Relaxed structures: Sr2Ni4SnSb3

One point defect at a time was put into Sr2Ni4SnSb3: Ni vacancy (site 2 of 3); Sn-on-Sr antisite; Ni-on-Sb antisite (4-fold site). The perfect cell has 30 atoms. Its lattice was held, and the atoms relaxed.

Sr2Ni4SnSb3 (P-4m2), relaxed in r2SCAN+rVV10:
{"group": "P-4m2", "cell": {"a": 4.44, "c": 10.273}, "sites": [["Ni", "1a", 0, 0, 0], ["Ni", "1b", 0.5, 0.5, 0], ["Ni", "2g", 0, 0.5, 0.6268], ["Sb", "1d", 0, 0, 0.5], ["Sb", "2g", 0, 0.5, 0.8755], ["Sn", "1c", 0.5, 0.5, 0.5], ["Sr", "2g", 0, 0.5, 0.2414]]}

A neutral Ni vacancy (site 2 of 3) in Sr2Ni4SnSb3 (P-4m2), 30-atom cell, relaxed in r2SCAN:
{"group": "C222", "cell": {"a": 6.31, "b": 18.929, "c": 10.318}, "sites": [["Ni", "2a", 0, 0, 0], ["Ni", "4g", 0, 0.1728, 0], ["Ni", "4g", 0, 0.3302, 0], ["Ni", "4k", 0.25, 0.25, 0.6228], ["Ni", "8l", 0.25, 0.4174, 0.37], ["Sb", "2d", 0, 0, 0.5], ["Sb", "4h", 0, 0.3343, 0.5], ["Sb", "4k", 0.25, 0.25, 0.8701], ["Sb", "8l", 0.2421, 0.087, 0.1201], ["Sn", "2c", 0, 0.5, 0.5], ["Sn", "4h", 0, 0.1654, 0.5], ["Sr", "4k", 0.25, 0.25, 0.2446], ["Sr", "8l", 0.2461, 0.4183, 0.7642]]}

A neutral Ni vacancy (site 2 of 3) in Sr2Ni4SnSb3 (P-4m2), 30-atom cell, relaxed in PBEsol:
{"group": "C222", "cell": {"a": 6.256, "b": 18.767, "c": 10.226}, "sites": [["Ni", "2a", 0, 0, 0], ["Ni", "4g", 0, 0.1725, 0], ["Ni", "4g", 0, 0.3298, 0], ["Ni", "4k", 0.25, 0.25, 0.6237], ["Ni", "8l", 0.2496, 0.4175, 0.3681], ["Sb", "2d", 0, 0, 0.5], ["Sb", "4h", 0, 0.3344, 0.5], ["Sb", "4k", 0.25, 0.25, 0.8695], ["Sb", "8l", 0.245, 0.0863, 0.119], ["Sn", "2c", 0, 0.5, 0.5], ["Sn", "4h", 0, 0.1653, 0.5], ["Sr", "4k", 0.25, 0.25, 0.2442], ["Sr", "8l", 0.248, 0.418, 0.7636]]}

A neutral Ni vacancy (site 2 of 3) in Sr2Ni4SnSb3 (P-4m2), 30-atom cell, relaxed in r2SCAN+rVV10:
{"group": "C222", "cell": {"a": 6.28, "b": 18.839, "c": 10.273}, "sites": [["Ni", "2a", 0, 0, 0], ["Ni", "4g", 0, 0.1726, 0], ["Ni", "4g", 0, 0.3301, 0], ["Ni", "4k", 0.25, 0.25, 0.6229], ["Ni", "8l", 0.2499, 0.4174, 0.3697], ["Sb", "2d", 0, 0, 0.5], ["Sb", "4h", 0, 0.3344, 0.5], ["Sb", "4k", 0.25, 0.25, 0.8697], ["Sb", "8l", 0.2434, 0.0866, 0.1199], ["Sn", "2c", 0, 0.5, 0.5], ["Sn", "4h", 0, 0.1654, 0.5], ["Sr", "4k", 0.25, 0.25, 0.2447], ["Sr", "8l", 0.2467, 0.4182, 0.7637]]}

A neutral Sn-on-Sr antisite in Sr2Ni4SnSb3 (P-4m2), 30-atom cell, relaxed in r2SCAN:
30
Lattice="4.4616 -4.4616 0 4.4616 8.9232 0 0 0 10.3183" pbc="T T T"
Ni 4.462 0 0.015
Ni 2.231 2.231 0.013
Ni 6.878 2.179 0.062
Ni 4.408 4.66 0.072
Ni 6.507 6.744 0.062
Ni 4.515 8.724 0.072
Sb 2.275 0.04 1.331
Sb 6.648 -0.04 1.331
Sb 6.692 4.462 1.255
Sn 4.462 6.692 1.97
Sr 4.447 -2.255 2.501
Sr 4.477 2.255 2.501
Ni 6.692 4.462 3.834
Ni 2.277 0.049 3.899
Ni 6.646 -0.049 3.899
Sb 0.002 0.002 5.121
Sn 6.713 2.223 5.097
Sb 4.46 4.46 5.121
Sn 6.672 6.701 5.097
Sb 4.462 0 5.234
Sn 2.231 2.231 5.235
Ni 4.462 6.692 6.389
Ni 4.431 -2.259 6.52
Ni 4.493 2.259 6.52
Sr 6.692 4.462 7.819
Sr 2.248 0.016 7.86
Sr 6.675 -0.016 7.86
Sb 4.462 6.692 8.874
Sb 4.409 -2.283 9.129
Sb 4.514 2.283 9.129

A neutral Sn-on-Sr antisite in Sr2Ni4SnSb3 (P-4m2), 30-atom cell, relaxed in PBEsol:
30
Lattice="4.4234 -4.4234 0 4.4234 8.8468 0 0 0 10.2259" pbc="T T T"
Ni 4.423 0 0.011
Ni 2.212 2.212 0.01
Ni 6.812 2.157 0.054
Ni 4.366 4.613 0.065
Ni 6.458 6.689 0.054
Ni 4.48 8.657 0.065
Sb 6.635 4.423 1.229
Sb 2.255 0.039 1.32
Sb 6.591 -0.039 1.32
Sn 4.423 6.635 2.045
Sr 4.41 -2.235 2.473
Sr 4.437 2.235 2.473
Ni 6.587 -0.052 3.847
Ni 2.26 0.052 3.847
Ni 6.635 4.423 3.768
Sn 6.652 2.205 5.046
Sn 6.619 6.642 5.046
Sb 0.001 0.002 5.065
Sb 4.423 4.422 5.065
Sb 4.423 0 5.192
Sn 2.212 2.212 5.197
Ni 4.423 6.635 6.335
Ni 4.389 -2.244 6.483
Ni 4.458 2.244 6.483
Sr 6.635 4.423 7.743
Sr 2.23 0.016 7.791
Sr 6.617 -0.016 7.791
Sb 4.423 6.635 8.792
Sb 4.365 -2.271 9.051
Sb 4.481 2.271 9.051

A neutral Sn-on-Sr antisite in Sr2Ni4SnSb3 (P-4m2), 30-atom cell, relaxed in r2SCAN+rVV10:
30
Lattice="4.4405 -4.4405 0 4.4405 8.8809 0 0 0 10.2727" pbc="T T T"
Ni 4.44 0 0.013
Ni 2.22 2.22 0.012
Ni 6.843 2.17 0.061
Ni 4.389 4.636 0.071
Ni 6.478 6.711 0.061
Ni 4.492 8.685 0.071
Sb 2.264 0.039 1.326
Sb 6.617 -0.039 1.326
Sb 6.661 4.44 1.252
Sn 4.44 6.661 1.986
Sr 4.427 -2.243 2.491
Sr 4.454 2.243 2.491
Ni 6.661 4.44 3.813
Ni 6.614 -0.05 3.877
Ni 2.267 0.05 3.877
Sb 0.002 0.002 5.096
Sn 6.681 2.212 5.072
Sb 4.438 4.439 5.096
Sn 6.64 6.669 5.072
Sb 4.44 0 5.211
Sn 2.22 2.22 5.214
Ni 4.44 6.661 6.361
Ni 4.408 -2.25 6.495
Ni 4.473 2.25 6.495
Sr 2.237 0.016 7.823
Sr 6.644 -0.016 7.823
Sr 6.661 4.44 7.779
Sb 4.44 6.661 8.832
Sb 4.386 -2.274 9.087
Sb 4.494 2.274 9.087

A neutral Ni-on-Sb antisite (4-fold site) in Sr2Ni4SnSb3 (P-4m2), 30-atom cell, relaxed in r2SCAN:
{"group": "C222", "cell": {"a": 6.31, "b": 18.929, "c": 10.318}, "sites": [["Ni", "2a", 0, 0, 0], ["Ni", "2b", 0, 0.5, 0], ["Ni", "2d", 0, 0, 0.5], ["Ni", "4g", 0, 0.1679, 0], ["Ni", "4g", 0, 0.3317, 0], ["Ni", "4k", 0.25, 0.25, 0.6196], ["Ni", "8l", 0.2496, 0.0797, 0.3736], ["Sb", "4h", 0, 0.3328, 0.5], ["Sb", "4k", 0.25, 0.25, 0.8717], ["Sb", "8l", 0.2495, 0.416, 0.124], ["Sn", "2c", 0, 0.5, 0.5], ["Sn", "4h", 0, 0.157, 0.5], ["Sr", "4k", 0.25, 0.25, 0.2455], ["Sr", "8l", 0.2495, 0.0818, 0.7564]]}

A neutral Ni-on-Sb antisite (4-fold site) in Sr2Ni4SnSb3 (P-4m2), 30-atom cell, relaxed in PBEsol:
{"group": "C222", "cell": {"a": 6.256, "b": 18.767, "c": 10.226}, "sites": [["Ni", "2a", 0, 0, 0], ["Ni", "2b", 0, 0.5, 0], ["Ni", "2d", 0, 0, 0.5], ["Ni", "4g", 0, 0.1683, 0], ["Ni", "4g", 0, 0.3312, 0], ["Ni", "4k", 0.25, 0.25, 0.6204], ["Ni", "8l", 0.2494, 0.0796, 0.3722], ["Sb", "4h", 0, 0.333, 0.5], ["Sb", "4k", 0.25, 0.25, 0.8706], ["Sb", "8l", 0.2494, 0.4157, 0.1238], ["Sn", "2c", 0, 0.5, 0.5], ["Sn", "4h", 0, 0.1573, 0.5], ["Sr", "4k", 0.25, 0.25, 0.2455], ["Sr", "8l", 0.2491, 0.0816, 0.7566]]}

A neutral Ni-on-Sb antisite (4-fold site) in Sr2Ni4SnSb3 (P-4m2), 30-atom cell, relaxed in r2SCAN+rVV10:
{"group": "C222", "cell": {"a": 6.28, "b": 18.839, "c": 10.273}, "sites": [["Ni", "2a", 0, 0, 0], ["Ni", "2b", 0, 0.5, 0], ["Ni", "2d", 0, 0, 0.5], ["Ni", "4g", 0, 0.1679, 0], ["Ni", "4g", 0, 0.3316, 0], ["Ni", "4k", 0.25, 0.25, 0.6199], ["Ni", "8l", 0.249, 0.0796, 0.3734], ["Sb", "4h", 0, 0.333, 0.5], ["Sb", "4k", 0.25, 0.25, 0.8712], ["Sb", "8l", 0.2495, 0.4159, 0.1243], ["Sn", "2c", 0, 0.5, 0.5], ["Sn", "4h", 0, 0.1573, 0.5], ["Sr", "4k", 0.25, 0.25, 0.2458], ["Sr", "8l", 0.2494, 0.0818, 0.7562]]}
